Relaxed structures: Nb3Ag2

In Nb3Ag2, a fraction x of the Ag atoms was replaced by Hg. Every composition used one cell of 10 atoms with 4 of these sites, and the atoms and the lattice relaxed.

Nb3Ag2 (Fmmm), relaxed in r2SCAN (our DFT code):
{"group": "Fmmm", "cell": {"a": 4.767, "b": 4.77, "c": 15.561}, "sites": [["Ag", "8i", 0, 0, 0.2026], ["Nb", "4a", 0, 0, 0], ["Nb", "8i", 0, 0, 0.4036]]}

Nb3Ag2 (Fmmm), relaxed in PBEsol (our DFT code):
{"group": "Fmmm", "cell": {"a": 4.73, "b": 4.732, "c": 15.376}, "sites": [["Ag", "8i", 0, 0, 0.2026], ["Nb", "4a", 0, 0, 0], ["Nb", "8i", 0, 0, 0.4032]]}

Nb3Ag2 (Fmmm), relaxed in BEEF-vdW (VASP):
{"group": "Fmmm", "cell": {"a": 4.799, "b": 4.8, "c": 15.821}, "sites": [["Ag", "8i", 0, 0, 0.2012], ["Nb", "4a", 0, 0, 0], ["Nb", "8i", 0, 0, 0.4058]]}

Nb3Ag2 (Fmmm), relaxed in r2SCAN+SOC (our DFT code):
{"group": "Fmmm", "cell": {"a": 4.768, "b": 4.77, "c": 15.552}, "sites": [["Ag", "8i", 0, 0, 0.2026], ["Nb", "4a", 0, 0, 0], ["Nb", "8i", 0, 0, 0.4036]]}

Nb3Ag2 (Fmmm), relaxed in HSE06 (our DFT code):
{"group": "Fmmm", "cell": {"a": 4.754, "b": 4.756, "c": 15.617}, "sites": [["Ag", "8i", 0, 0, 0.202], ["Nb", "4a", 0, 0, 0], ["Nb", "8i", 0, 0, 0.4047]]}

Nb3Ag2 (Fmmm), relaxed in HISS (our DFT code):
{"group": "Fmmm", "cell": {"a": 4.747, "b": 4.75, "c": 15.627}, "sites": [["Ag", "8i", 0, 0, 0.202], ["Nb", "4a", 0, 0, 0], ["Nb", "8i", 0, 0, 0.4046]]}

Nb6Ag3Hg (Amm2), relaxed in PBEsol (our DFT code):
{"group": "Amm2", "cell": {"a": 4.743, "b": 4.747, "c": 15.538}, "sites": [["Ag", "2a", 0, 0, 0.2006], ["Ag", "2b", 0.5, 0, 0.2983], ["Ag", "2b", 0.5, 0, 0.7008], ["Hg", "2a", 0, 0, 0.7976], ["Nb", "2a", 0, 0, 0.0004], ["Nb", "2a", 0, 0, 0.405], ["Nb", "2a", 0, 0, 0.596], ["Nb", "2b", 0.5, 0, 0.0954], ["Nb", "2b", 0.5, 0, 0.5005], ["Nb", "2b", 0.5, 0, 0.9053]]}

Nb6Ag3Hg (Amm2), relaxed in HSE06 (our DFT code):
{"group": "Amm2", "cell": {"a": 4.772, "b": 4.772, "c": 15.755}, "sites": [["Ag", "2a", 0, 0, 0.7998], ["Ag", "2b", 0.5, 0, 0.2998], ["Ag", "2b", 0.5, 0, 0.7008], ["Hg", "2a", 0, 0, 0.2015], ["Nb", "2a", 0, 0, 0.4055], ["Nb", "2a", 0, 0, 0.5935], ["Nb", "2a", 0, 0, 0.9999], ["Nb", "2b", 0.5, 0, 0.0928], ["Nb", "2b", 0.5, 0, 0.4994], ["Nb", "2b", 0.5, 0, 0.9071]]}

Nb6Ag3Hg (Amm2), relaxed in HISS (our DFT code):
{"group": "Amm2", "cell": {"a": 4.764, "b": 4.763, "c": 15.773}, "sites": [["Ag", "2a", 0, 0, 0.7996], ["Ag", "2b", 0.5, 0, 0.2996], ["Ag", "2b", 0.5, 0, 0.7008], ["Hg", "2a", 0, 0, 0.2014], ["Nb", "2a", 0, 0, 0.4053], ["Nb", "2a", 0, 0, 0.5938], ["Nb", "2a", 0, 0, 0.9999], ["Nb", "2b", 0.5, 0, 0.0927], ["Nb", "2b", 0.5, 0, 0.4995], ["Nb", "2b", 0.5, 0, 0.9073]]}

Nb3AgHg (Fmm2), relaxed in r2SCAN (our DFT code):
{"group": "Fmm2", "cell": {"a": 4.809, "b": 4.81, "c": 15.843}, "sites": [["Ag", "4a", 0, 0, 0.1988], ["Hg", "4a", 0, 0, 0.7992], ["Nb", "4a", 0, 0, 0.0007], ["Nb", "4a", 0, 0, 0.4082], ["Nb", "4a", 0, 0, 0.5931]]}

Nb3AgHg (Fmm2), relaxed in PBEsol (our DFT code):
{"group": "Fmm2", "cell": {"a": 4.769, "b": 4.771, "c": 15.657}, "sites": [["Ag", "4a", 0, 0, 0.1989], ["Hg", "4a", 0, 0, 0.7989], ["Nb", "4a", 0, 0, 0.0008], ["Nb", "4a", 0, 0, 0.4076], ["Nb", "4a", 0, 0, 0.5938]]}

Nb3AgHg (Fmm2), relaxed in BEEF-vdW (VASP):
{"group": "Fmm2", "cell": {"a": 4.825, "b": 4.826, "c": 16.31}, "sites": [["Ag", "4a", 0, 0, 0.1961], ["Hg", "4a", 0, 0, 0.8009], ["Nb", "4a", 0, 0, 0.0011], ["Nb", "4a", 0, 0, 0.4115], ["Nb", "4a", 0, 0, 0.5904]]}

Nb3AgHg (Fmm2), relaxed in r2SCAN+SOC (our DFT code):
{"group": "Fmm2", "cell": {"a": 4.81, "b": 4.811, "c": 15.779}, "sites": [["Ag", "4a", 0, 0, 0.1993], ["Hg", "4a", 0, 0, 0.7992], ["Nb", "4a", 0, 0, 0.0006], ["Nb", "4a", 0, 0, 0.4074], ["Nb", "4a", 0, 0, 0.5935]]}

Nb3AgHg (Fmm2), relaxed in HSE06 (our DFT code):
{"group": "Fmm2", "cell": {"a": 4.788, "b": 4.788, "c": 15.924}, "sites": [["Ag", "4a", 0, 0, 0.8014], ["Hg", "4a", 0, 0, 0.2], ["Nb", "4a", 0, 0, 0.4084], ["Nb", "4a", 0, 0, 0.5908], ["Nb", "4a", 0, 0, 0.9994]]}

Nb3AgHg (started in Fmm2), relaxed in HISS (our DFT code):
{"group": "I4mm", "cell": {"a": 3.38, "c": 15.911}, "sites": [["Ag", "2a", 0, 0, 0.1992], ["Hg", "2a", 0, 0, 0.7998], ["Nb", "2a", 0, 0, 0.0004], ["Nb", "2a", 0, 0, 0.4088], ["Nb", "2a", 0, 0, 0.5918]]}

Nb6AgHg3 (Amm2), relaxed in PBEsol (our DFT code):
{"group": "Amm2", "cell": {"a": 4.775, "b": 4.775, "c": 16.008}, "sites": [["Ag", "2b", 0.5, 0, 0.3021], ["Hg", "2a", 0, 0, 0.1986], ["Hg", "2a", 0, 0, 0.8033], ["Hg", "2b", 0.5, 0, 0.6982], ["Nb", "2a", 0, 0, 0.4097], ["Nb", "2a", 0, 0, 0.5897], ["Nb", "2a", 0, 0, 0.9998], ["Nb", "2b", 0.5, 0, 0.0888], ["Nb", "2b", 0.5, 0, 0.4993], ["Nb", "2b", 0.5, 0, 0.9104]]}

Nb6AgHg3 (Amm2), relaxed in HSE06 (our DFT code):
{"group": "Amm2", "cell": {"a": 4.789, "b": 4.791, "c": 16.298}, "sites": [["Ag", "2b", 0.5, 0, 0.6974], ["Hg", "2a", 0, 0, 0.1965], ["Hg", "2a", 0, 0, 0.8021], ["Hg", "2b", 0.5, 0, 0.3025], ["Nb", "2a", 0, 0, 0.0001], ["Nb", "2a", 0, 0, 0.412], ["Nb", "2a", 0, 0, 0.5881], ["Nb", "2b", 0.5, 0, 0.0876], ["Nb", "2b", 0.5, 0, 0.5005], ["Nb", "2b", 0.5, 0, 0.913]]}

Nb6AgHg3 (Amm2), relaxed in HISS (our DFT code):
{"group": "Amm2", "cell": {"a": 4.789, "b": 4.788, "c": 16.215}, "sites": [["Ag", "2b", 0.5, 0, 0.3019], ["Hg", "2a", 0, 0, 0.1981], ["Hg", "2a", 0, 0, 0.803], ["Hg", "2b", 0.5, 0, 0.6979], ["Nb", "2a", 0, 0, 0.4116], ["Nb", "2a", 0, 0, 0.5885], ["Nb", "2a", 0, 0, 0], ["Nb", "2b", 0.5, 0, 0.0875], ["Nb", "2b", 0.5, 0, 0.4997], ["Nb", "2b", 0.5, 0, 0.912]]}

Nb3Hg2 (I4/mmm), relaxed in r2SCAN (our DFT code):
{"group": "I4/mmm", "cell": {"a": 3.428, "c": 16.34}, "sites": [["Hg", "4e", 0, 0, 0.1957], ["Nb", "2a", 0, 0, 0], ["Nb", "4e", 0, 0, 0.4132]]}

Nb3Hg2 (I4/mmm), relaxed in PBEsol (our DFT code):
{"group": "I4/mmm", "cell": {"a": 3.396, "c": 16.164}, "sites": [["Hg", "4e", 0, 0, 0.1961], ["Nb", "2a", 0, 0, 0], ["Nb", "4e", 0, 0, 0.4124]]}

Nb3Hg2 (started in I4/mmm), relaxed in BEEF-vdW (VASP):
{"group": "Fmmm", "cell": {"a": 4.837, "b": 4.839, "c": 17.148}, "sites": [["Hg", "8i", 0, 0, 0.1926], ["Nb", "4a", 0, 0, 0], ["Nb", "8i", 0, 0, 0.4167]]}

Nb3Hg2 (I4/mmm), relaxed in r2SCAN+SOC (our DFT code):
{"group": "I4/mmm", "cell": {"a": 3.433, "c": 16.129}, "sites": [["Hg", "4e", 0, 0, 0.1965], ["Nb", "2a", 0, 0, 0], ["Nb", "4e", 0, 0, 0.4118]]}

Nb3Hg2 (started in I4/mmm), relaxed in HSE06 (our DFT code):
{"group": "Fmmm", "cell": {"a": 4.827, "b": 4.828, "c": 16.371}, "sites": [["Hg", "8i", 0, 0, 0.3044], ["Nb", "4b", 0, 0, 0.5], ["Nb", "8i", 0, 0, 0.0856]]}

Nb3Hg2 (I4/mmm), relaxed in HISS (our DFT code):
{"group": "I4/mmm", "cell": {"a": 3.415, "c": 16.232}, "sites": [["Hg", "4e", 0, 0, 0.1963], ["Nb", "2a", 0, 0, 0], ["Nb", "4e", 0, 0, 0.4139]]}
